Relaxed structures: K2MoO3S

In K2MoO3S, one S atom in 4 was replaced by F, P or Se. All runs used one cell of 28 atoms, in which the atoms and the lattice relaxed.

K2MoO3S (P-1), relaxed in HSE06:
{"group": "P-1", "cell": {"a": 6.213, "b": 7.216, "c": 7.765, "alpha": 72.19, "beta": 89.97, "gamma": 64.5}, "sites": [["K", "2i", 0.0087, 0.9831, 0.2965], ["K", "2i", 0.3275, 0.3448, 0.7725], ["Mo", "2i", 0.3496, 0.3006, 0.2906], ["O", "2i", 0.1355, 0.2682, 0.4257], ["O", "2i", 0.4039, 0.7319, 0.5744], ["O", "2i", 0.4457, 0.1081, 0.1814], ["S", "2i", 0.1802, 0.6398, 0.0864]]}

K2MoO3S (started in P-1), relaxed in PBEsol (doubtful: it relaxed to a cell whose proportions differ from the given one's by over 8%):
{"group": "C2/m", "cell": {"a": 12.867, "b": 6.107, "c": 7.601, "beta": 109.34}, "sites": [["K", "4i", 0.0091, 0, 0.2949], ["K", "4i", 0.1749, 0.5, 0.2324], ["Mo", "4i", 0.1494, 0.5, 0.7107], ["O", "4i", 0.0495, 0.5, 0.821], ["O", "8j", 0.1343, 0.2641, 0.5714], ["S", "4i", 0.1809, 0, 0.0794]]}

K2MoO3S (P-1), relaxed in r2SCAN:
{"group": "P-1", "cell": {"a": 6.143, "b": 7.166, "c": 7.612, "alpha": 107.3, "beta": 90.02, "gamma": 115.38}, "sites": [["K", "2i", 0.0078, 0.016, 0.2953], ["K", "2i", 0.3262, 0.6524, 0.7645], ["Mo", "2i", 0.3504, 0.7007, 0.2905], ["O", "2i", 0.1316, 0.7312, 0.4297], ["O", "2i", 0.4003, 0.2689, 0.5702], ["O", "2i", 0.4497, 0.899, 0.1803], ["S", "2i", 0.1812, 0.3625, 0.0815]]}

F substituting for S in K2MoO3S (P-1), 1 in 4, spin-polarized, relaxed in HSE06:
28
Lattice="6.5024 -3.0859 -0.0161 3.8206 3.0525 7.2672 -2.6686 -6.1761 7.3207" pbc="T T T"
K 5.91 -3.014 2.15
O 3.556 -1.542 2.951
O 3.606 -4.768 3.084
O 0.106 -1.674 4.283
O 6.668 -1.415 4.28
K 4.462 -3.012 5.033
Mo 0.055 -3.179 5.16
Mo 6.547 0.066 5.189
K 2.35 -6.183 5.423
K 2.116 0.001 5.612
O 5.033 -6.475 5.957
O 4.994 0.188 5.967
S 1.717 -3.226 6.655
S 8.187 0.116 6.706
S 5.942 -3.124 7.826
O 2.651 0.031 8.542
F -0.754 -6.177 8.638
O 2.762 -6.206 8.748
K 5.497 -6.255 8.917
K 5.445 -0.004 8.941
Mo 7.611 -3.109 9.323
Mo 1.135 -6.199 9.397
K 3.154 -3.219 9.412
O 0.913 -4.67 10.264
O 7.491 -4.544 10.305
O 4.108 -1.469 11.345
O 4.095 -4.716 11.49
K 1.804 -3.158 12.409

F substituting for S in K2MoO3S (P-1), 1 in 4, spin-polarized, relaxed in PBEsol (doubtful: it relaxed to a cell whose proportions differ from the given one's by over 8%):
28
Lattice="6.4499 -3.0373 0.0405 3.8442 2.9873 7.1175 -2.5834 -6.077 7.13" pbc="T T T"
K 5.884 -3.004 2.131
O 3.552 -1.545 2.921
O 3.601 -4.658 3.079
O 0.158 -1.604 4.154
O 6.681 -1.446 4.181
K 4.459 -2.96 4.986
Mo 0.08 -3.118 5.051
Mo 6.514 0.047 5.099
K 2.341 -6.078 5.313
K 2.14 -0.003 5.434
O 4.98 -6.353 5.893
O 4.929 0.144 5.855
S 1.712 -3.192 6.574
S 8.107 0.137 6.663
S 5.986 -3.095 7.655
O 2.755 0.024 8.325
F -0.659 -6.091 8.386
O 2.873 -6.115 8.546
K 5.544 -6.156 8.796
K 5.478 -0.035 8.781
Mo 1.223 -6.11 9.152
K 3.217 -3.161 9.205
Mo 7.644 -3.076 9.161
O 0.996 -4.594 10.053
O 7.519 -4.521 10.157
O 4.168 -1.489 11.083
O 4.166 -4.621 11.206
K 1.904 -3.106 12.193

F substituting for S in K2MoO3S (P-1), 1 in 4, spin-polarized, relaxed in r2SCAN:
28
Lattice="6.4988 -3.055 0.0549 3.887 3.0001 7.1252 -2.5826 -6.1034 7.1221" pbc="T T T"
K 5.922 -3.03 2.135
O 3.572 -1.546 2.932
O 3.638 -4.689 3.091
O 0.171 -1.629 4.136
O 6.748 -1.437 4.165
Mo 0.099 -3.13 5.049
K 4.52 -2.972 4.988
Mo 6.586 0.04 5.103
K 2.4 -6.105 5.337
K 2.207 -0.003 5.381
O 5.053 -6.384 5.91
O 5.005 0.132 5.86
S 1.747 -3.182 6.561
S 8.194 0.106 6.658
S 6.046 -3.114 7.681
O 2.777 0.023 8.332
F -0.664 -6.123 8.397
O 2.891 -6.127 8.538
K 5.577 -6.203 8.836
K 5.517 -0.018 8.809
Mo 1.242 -6.133 9.155
K 3.246 -3.174 9.216
Mo 7.716 -3.095 9.182
O 1.006 -4.624 10.072
O 7.599 -4.534 10.184
O 4.224 -1.495 11.099
O 4.23 -4.648 11.213
K 1.974 -3.121 12.208

P substituting for S in K2MoO3S (P-1), 1 in 4, spin-polarized, relaxed in HSE06:
28
Lattice="6.5511 -3.1863 0.0556 3.8412 2.9622 7.3013 -2.5784 -6.3137 7.4329" pbc="T T T"
K 5.919 -3.348 2.251
O 3.774 -1.647 3.028
O 3.639 -4.985 3.32
O 6.823 -1.498 4.247
O 0.17 -1.678 4.378
K 4.57 -3.095 5.213
Mo 6.559 -0.088 5.235
Mo 0.104 -3.175 5.274
K 2.168 -0.016 5.727
K 2.321 -6.243 5.789
O 4.991 -0.221 5.967
O 5.121 -6.53 6.127
S 1.782 -3.171 6.761
S 8.178 -0.023 6.794
P -0.35 -6.501 7.907
S 6.03 -3.326 8.033
O 2.681 -0.006 8.688
O 2.881 -6.308 8.82
K 5.612 -6.465 9.11
K 5.511 -0.29 9.143
Mo 7.695 -3.365 9.533
Mo 1.306 -6.465 9.555
K 3.241 -3.44 9.56
O 7.617 -4.873 10.413
O 0.971 -5.05 10.52
O 4.16 -1.555 11.487
O 4.085 -4.96 11.693
K 1.836 -3.208 12.486

P substituting for S in K2MoO3S (P-1), 1 in 4, spin-polarized, relaxed in PBEsol (doubtful: it relaxed to a cell whose proportions differ from the given one's by over 8%):
28
Lattice="6.46 -3.07 0.1559 3.8882 2.8265 7.1453 -2.5299 -6.2909 7.3408" pbc="T T T"
K 5.896 -3.244 2.281
O 3.729 -1.637 3.12
O 3.588 -4.814 3.37
O 0.197 -1.705 4.264
O 6.82 -1.523 4.279
Mo 0.108 -3.186 5.217
K 4.546 -3.046 5.216
Mo 6.489 -0.069 5.205
K 2.172 -0.09 5.534
K 2.298 -6.146 5.646
O 4.873 -0.207 5.858
O 5.009 -6.413 6.16
S 1.773 -3.162 6.714
S 8.03 0.081 6.849
P -0.207 -6.609 7.745
S 6.047 -3.312 7.921
O 2.799 -0.104 8.492
O 2.972 -6.36 8.777
K 5.646 -6.438 9.08
K 5.545 -0.347 9.11
K 3.268 -3.505 9.407
Mo 7.701 -3.35 9.43
Mo 1.35 -6.473 9.457
O 0.983 -5.01 10.375
O 7.606 -4.847 10.357
O 4.223 -1.736 11.295
O 4.112 -4.955 11.501
K 1.883 -3.277 12.326

P substituting for S in K2MoO3S (P-1), 1 in 4, spin-polarized, relaxed in r2SCAN:
28
Lattice="6.5084 -3.0907 0.1282 3.9277 2.9346 7.1996 -2.5421 -6.2559 7.2801" pbc="T T T"
K 5.885 -3.21 2.259
O 3.724 -1.573 3.124
O 3.634 -4.797 3.289
O 0.232 -1.695 4.219
O 6.84 -1.506 4.237
Mo 0.124 -3.164 5.183
K 4.599 -3.067 5.194
Mo 6.585 -0.058 5.198
K 2.235 -0.051 5.534
K 2.333 -6.18 5.607
O 4.988 -0.133 5.906
O 5.072 -6.358 6.095
S 1.793 -3.146 6.685
S 8.179 0.018 6.788
P -0.274 -6.41 7.754
S 6.1 -3.23 7.924
O 2.813 -0.055 8.527
O 2.956 -6.299 8.713
K 5.642 -6.325 9.087
K 5.578 -0.22 9.087
Mo 1.351 -6.365 9.428
K 3.294 -3.347 9.406
Mo 7.759 -3.252 9.434
O 1.042 -4.903 10.36
O 7.638 -4.729 10.387
O 4.252 -1.619 11.327
O 4.199 -4.895 11.453
K 1.944 -3.199 12.308

Se substituting for S in K2MoO3S (P-1), 1 in 4, relaxed in HSE06:
28
Lattice="6.5244 -3.1093 0.0017 3.8738 3.121 7.375 -2.6602 -6.2271 7.3672" pbc="T T T"
K 5.814 -3.107 2.215
O 3.648 -4.791 3.119
O 3.679 -1.418 3.158
O 0.234 -1.68 4.235
O 6.76 -1.436 4.261
Mo 0.072 -3.105 5.225
K 4.553 -3.12 5.201
Mo 6.604 -0.003 5.243
K 2.209 -6.227 5.681
K 2.225 0 5.72
O 5.049 -6.181 6.013
O 5.058 -0.022 6.032
S 1.744 -3.11 6.723
S 8.28 0.004 6.735
Se -0.568 -6.23 7.932
S 5.995 -3.098 8.012
O 2.681 -0.012 8.719
O 2.719 -6.219 8.753
K 5.521 -6.193 9.063
K 5.51 -0.013 9.066
Mo 1.175 -6.219 9.538
K 3.201 -3.098 9.549
Mo 7.66 -3.104 9.511
O 1.009 -4.779 10.504
O 7.499 -4.534 10.496
O 4.08 -4.802 11.615
O 4.076 -1.417 11.613
K 1.846 -3.103 12.483

Se substituting for S in K2MoO3S (P-1), 1 in 4, relaxed in PBEsol (doubtful: it relaxed to a cell whose proportions differ from the given one's by over 8%):
28
Lattice="6.4512 -3.0576 0.0467 3.8779 3.0626 7.2547 -2.5775 -6.1193 7.2056" pbc="T T T"
K 5.772 -3.055 2.198
O 3.617 -4.676 3.114
O 3.64 -1.435 3.148
O 0.27 -1.617 4.13
O 6.723 -1.444 4.193
Mo 0.094 -3.054 5.13
K 4.528 -3.065 5.144
Mo 6.55 -0.003 5.19
K 2.216 -6.118 5.53
K 2.221 -0.001 5.574
O 4.973 -6.085 5.947
O 4.98 -0.026 5.964
S 1.743 -3.058 6.648
S 8.205 0 6.702
Se -0.477 -6.126 7.731
S 6.009 -3.048 7.851
O 2.772 -0.007 8.545
O 2.808 -6.115 8.587
K 5.539 -6.094 8.971
K 5.526 -0.018 8.972
Mo 1.237 -6.117 9.356
K 3.237 -3.055 9.369
Mo 7.654 -3.054 9.368
O 1.052 -4.669 10.335
O 7.478 -4.496 10.363
O 4.126 -4.684 11.389
O 4.124 -1.431 11.381
K 1.902 -3.049 12.268

Se substituting for S in K2MoO3S (P-1), 1 in 4, relaxed in r2SCAN:
28
Lattice="6.4937 -3.0774 0.0614 3.9185 3.0794 7.2735 -2.5773 -6.1572 7.2117" pbc="T T T"
K 5.794 -3.078 2.214
O 3.64 -4.718 3.14
O 3.665 -1.435 3.173
O 0.287 -1.637 4.125
O 6.783 -1.443 4.198
Mo 0.115 -3.072 5.127
K 4.587 -3.086 5.16
Mo 6.612 -0.007 5.199
K 2.265 -6.156 5.526
K 2.273 -0.001 5.56
O 5.038 -6.123 5.958
O 5.044 -0.033 5.974
S 1.773 -3.075 6.643
S 8.275 -0.004 6.709
Se -0.466 -6.164 7.765
S 6.065 -3.071 7.893
O 2.826 -6.152 8.616
O 2.792 -0.006 8.574
K 5.573 -6.133 9.024
K 5.558 -0.022 9.02
Mo 1.259 -6.156 9.387
K 3.262 -3.076 9.391
Mo 7.717 -3.076 9.41
O 1.077 -4.711 10.37
O 7.547 -4.516 10.405
O 4.182 -4.726 11.406
O 4.182 -1.43 11.396
K 1.964 -3.066 12.291
